Relaxed structures: La2YSb2

Films of La2YSb2 were cut with (100) or (101) faces. Each has the bulk's composition, and bare surfaces. Indices refer to the conventional cell of the ordered crystal (P4/mbm). The in-plane lattice was held at the bulk's, and all atoms relaxed.

La2YSb2 (P4/mbm), relaxed in PBEsol:
{"group": "P4/mbm", "cell": {"a": 8.316, "c": 4.381}, "sites": [["La", "4g", 0.1541, 0.6541, 0], ["Sb", "4h", 0.1501, 0.3499, 0.5], ["Y", "2b", 0, 0, 0.5]]}

The (100) surface of La2YSb2 (P4/mbm), 12.5 Å film, relaxed in PBEsol:
15
Lattice="8.3153 0 0 0 4.3808 0 0 0 23.874" pbc="T T F"
La 5.31 0 6.596
Sb 2.885 2.19 6.555
Y 0.105 2.19 7.792
Sb 5.465 2.19 8.998
La 2.926 0 9.107
La 7.07 0 10.622
Sb 1.266 2.19 10.715
Y 4.158 2.19 11.937
Sb 7.05 2.19 13.159
La 1.246 0 13.252
La 5.39 0 14.767
Sb 2.851 2.19 14.876
Y 8.21 2.19 16.082
La 3.005 0 17.278
Sb 5.43 2.19 17.319

The (101) surface of La2YSb2 (P4/mbm), 7.7 Å film, relaxed in PBEsol:
20
Lattice="8.3153 0 0 0 9.3987 0 0 0 19.9938" pbc="T T F"
Sb 2.743 7.162 6.58
La 7.038 2.618 6.871
Y 0.089 8.316 7.347
Sb 5.496 0.092 7.634
La 1.159 4.744 7.71
Sb 1.364 1.535 8.327
La 5.338 6.245 8.302
Y 4.186 2.515 9.18
La 2.997 8.474 9.57
Sb 7.008 3.867 9.698
Sb 2.851 5.148 10.296
La 7.154 0.54 10.423
Y 0.028 6.5 10.814
La 1.181 2.77 11.692
Sb 5.521 7.48 11.667
La 5.317 4.27 12.284
Sb 1.338 8.923 12.36
Y 4.246 0.699 12.647
La 2.88 6.396 13.123
Sb 6.901 1.852 13.414
